Computed properties of ZnBAlS4 (I-4)

ZnBAlS4 was built from ZnGaAlS4 (I-4) by replacing Ga by B.

How was it computed?
LDA: plane-wave DFT (GPAW), gave the structure
HSE06@PBE: hybrid DFT (GPAW), at the LDA geometry
PET-MAD-S 1.6+D3(BJ): machine-learned potential, relaxed for itself

Computing times, on virtual CPUs of a shared server
Method | k-points | One run
LDA (GPAW) | 7×7×7 | 1.8 min on 2 CPUs
HSE06@PBE (GPAW) | 4×4×4 | 2.4 min on 2 CPUs
PET-MAD-S 1.6+D3(BJ) | n/a | under 1 s on 1 CPU
One run is the wall time to compute the 7-atom cell from scratch, at fixed geometry with those k-points, plus any analysis of its bands, orbitals and charges, which differs between methods.

The formation energy's elemental references include the S8 molecule. In LDA, the valence edge lies off the points of symmetry and was only roughly located, which at times puts the hole mass 10% or more off.

What does the calculation predict?
Property | Method and value
Band gap (eV) | LDA gives 2.81, HSE06@PBE gives 3.97
Formation energy (eV/atom) | LDA gives −0.871, PET-MAD-S 1.6+D3(BJ) gives −0.983
Volume per atom (Å³) | LDA gives 17.78, PET-MAD-S 1.6+D3(BJ) gives 18.43
Bulk modulus (GPa) | PET-MAD-S 1.6+D3(BJ) gives 68
Harmonic-mean electron mass (m_e) | LDA gives 0.694
Harmonic-mean hole mass (m_e) | LDA gives 1.03

In LDA the gap is indirect; the valence edge is mainly S p. Local-orbital LDA in the program GPAW disagrees on the harmonic-mean electron mass, giving 0.913 m_e.

What is known of its stability?
At 0 K, PET-MAD-S 1.6+D3(BJ) finds no imaginary vibration in a supercell of 56 atoms.

Where are the atoms?
The crystal is tetragonal (I-4). Its primitive cell in extended XYZ format, in Å:
7
Lattice="-2.6216 2.6216 4.5284 2.6216 -2.6216 4.5284 2.6216 2.6216 -4.5284" pbc="T T T"
Al 0 0 4.528
S 1.441 1.153 3.236
S 1.18 1.469 -1.292
S -1.153 1.441 5.821
S 3.774 1.18 1.292
Zn 0 0 0
B 2.622 0 2.264